Relaxed structures: SrTiO3

Biaxial strain was applied to SrTiO3 in the (11-20) plane. Positive strain is tensile. The atoms and the rest of the lattice relaxed, so that the only stress is the imposed one.

SrTiO3 (R3m), +0.75% biaxial strain in the (11-20) plane, relaxed in PBE (VASP):
{"group": "Cm", "cell": {"a": 5.636, "b": 5.56, "c": 3.981, "beta": 90.19}, "sites": [["O", "2a", 0.4866, 0, 0.0165], ["O", "4b", 0.2358, 0.2499, 0.5156], ["Sr", "2a", 0.0052, 0, 0.9921], ["Ti", "2a", 0.0077, 0.5, 0.489]]}

SrTiO3 (R3m), +1.5% biaxial strain in the (11-20) plane, relaxed in PBE (VASP) (doubtful: the cells may differ in a second way, such as a distortion that only some of them made, so their differences needn't come from the stated change):
{"group": "Cm", "cell": {"a": 5.678, "b": 5.538, "c": 4.01, "beta": 90.19}, "sites": [["O", "2a", 0.0017, 0.5, 0.0195], ["O", "4b", 0.2536, 0.2503, 0.5172], ["Sr", "2a", 0.4821, 0.5, 0.9892], ["Ti", "2a", 0.4801, 0, 0.4858]]}

SrTiO3 (R3m), +2.25% biaxial strain in the (11-20) plane, relaxed in PBE (VASP) (doubtful: the cells may differ in a second way, such as a distortion that only some of them made, so their differences needn't come from the stated change):
{"group": "Cm", "cell": {"a": 5.72, "b": 5.522, "c": 4.04, "beta": 90.19}, "sites": [["O", "2a", 0.0024, 0.5, 0.0221], ["O", "4b", 0.2551, 0.2504, 0.5186], ["Sr", "2a", 0.4799, 0.5, 0.9864], ["Ti", "2a", 0.4786, 0, 0.4832]]}

SrTiO3 (R3m), +2.25% biaxial strain in the (11-20) plane, other dimensions held, relaxed in PBE (VASP) (doubtful: the cells may differ in a second way, such as a distortion that only some of them made, so their differences needn't come from the stated change):
{"group": "Cm", "cell": {"a": 5.72, "b": 5.581, "c": 4.04, "beta": 90.19}, "sites": [["O", "2a", 0.003, 0.5, 0.0227], ["O", "4b", 0.2556, 0.2497, 0.5189], ["Sr", "2a", 0.4793, 0.5, 0.9851], ["Ti", "2a", 0.4776, 0, 0.4834]]}
